Relaxed structures: HfZrO4

Biaxial strain was applied to HfZrO4 in the (001) plane. Positive strain is tensile. The atoms and the rest of the lattice relaxed, so that the only stress is the imposed one.

HfZrO4 (P-4m2), +0.8% biaxial strain in the (001) plane, relaxed in LDA:
{"group": "P-4m2", "cell": {"a": 3.576, "c": 5.09}, "sites": [["Hf", "1a", 0, 0, 0], ["O", "2g", 0, 0.5, 0.2028], ["O", "2g", 0, 0.5, 0.7054], ["Zr", "1c", 0.5, 0.5, 0.5]]}

HfZrO4 (P-4m2), +1.6% biaxial strain in the (001) plane, relaxed in LDA:
{"group": "P-4m2", "cell": {"a": 3.604, "c": 5.074}, "sites": [["Hf", "1a", 0, 0, 0], ["O", "2g", 0, 0.5, 0.2016], ["O", "2g", 0, 0.5, 0.7042], ["Zr", "1c", 0.5, 0.5, 0.5]]}

HfZrO4 (P-4m2), +2.4% biaxial strain in the (001) plane, relaxed in LDA:
{"group": "P-4m2", "cell": {"a": 3.632, "c": 5.058}, "sites": [["Hf", "1a", 0, 0, 0], ["O", "2g", 0, 0.5, 0.2004], ["O", "2g", 0, 0.5, 0.7029], ["Zr", "1c", 0.5, 0.5, 0.5]]}

HfZrO4 (P-4m2), +2.4% biaxial strain in the (001) plane, other dimensions held, relaxed in LDA:
{"group": "P-4m2", "cell": {"a": 3.632, "c": 5.107}, "sites": [["Hf", "1a", 0, 0, 0], ["O", "2g", 0, 0.5, 0.1973], ["O", "2g", 0, 0.5, 0.7], ["Zr", "1c", 0.5, 0.5, 0.5]]}
